Computed properties of Mn4CoNi3 (Fmm2)

Mn4CoNi3 was built from MnCo (Pmma) by replacing 75% of the Co by Ni in an ordered pattern.

Structure relaxed by PBEsol in a DFT program. Relaxed separately: the hybrid HSE06 and r2SCAN.

Computing times, on virtual CPUs of a shared AMD EPYC server
Method | k-points | One run
PBEsol | 10×10×10 | 90 s on 1 CPU
r2SCAN | 10×10×10 | 77 s on 1 CPU
HSE06 | 8×8×8 | 95 s on 8 CPUs
One run is the wall time to compute the 8-atom cell from scratch, at fixed geometry with those k-points, plus any analysis of its bands, orbitals and charges, which differs between methods.

The properties listed below are for a state without spin. A further run found that under PBEsol a magnetic state lies lower, so the missing moment comes from the set-up and isn't that functional's prediction. Bulk Mn4CoNi3 was computed without spin, since parallel spins gain little or nothing in it. At its relaxed geometry under PBEsol, an antiparallel start keeps its moments and ends about 40 meV per magnetic atom lower, so the moment, gap and stability given are not the ground state's. The formation energy's elemental references include antiferromagnetic fcc Mn. HSE06 tends to make a metal's bands too wide and its moments too large, so a GGA is often nearer to measurement. The density of states is a broadened average over interpolated bands, and can be 20% or more from the value at the Fermi level itself.

data_Mn4CoNi3
_symmetry_space_group_name_H-M 'Fmm2'
_symmetry_Int_Tables_number 42
_cell_length_a 4.819
_cell_length_b 7.843
_cell_length_c 8.625
_cell_angle_alpha 90
_cell_angle_beta 90
_cell_angle_gamma 90
loop_
_atom_site_label
_atom_site_fract_x
_atom_site_fract_y
_atom_site_fract_z
Mn1 0.2484 0 0.2021
Mn2 0.25 0.25 0.0474
Ni1 0 0 0.4531
Co1 0 0 0.9557
Ni2 0 0.2526 0.2962

Formation energy (eV/atom): PBEsol gives −0.012, r2SCAN gives 0.309
Volume per atom (Å³): PBEsol gives 10.19, HSE06 gives 10.15, r2SCAN gives 10.26
Bulk modulus (GPa): r2SCAN gives 284
Density of states within 0.4 eV of E_F (states/eV per atom): PBEsol gives 1.42, HSE06 gives 0.69, r2SCAN gives 1.31
Shear modulus (GPa): r2SCAN gives 124
Debye temperature from elasticity (K): r2SCAN gives 563

It has no band gap in PBEsol, and the states at the Fermi level are mainly Mn d and Ni d. It has none in HSE06 either. The force field MEAM disagrees on the shear modulus, giving 60 GPa. The machine-learned potential MACE-MPA-0 has no result, as it relaxes the crystal to another structure.

At 0 K, r2SCAN finds no imaginary vibration at the zone centre. Its PBEsol energy of mixing from MnCo and MnNi in the Pmma structure is +8 meV/atom, with no moment.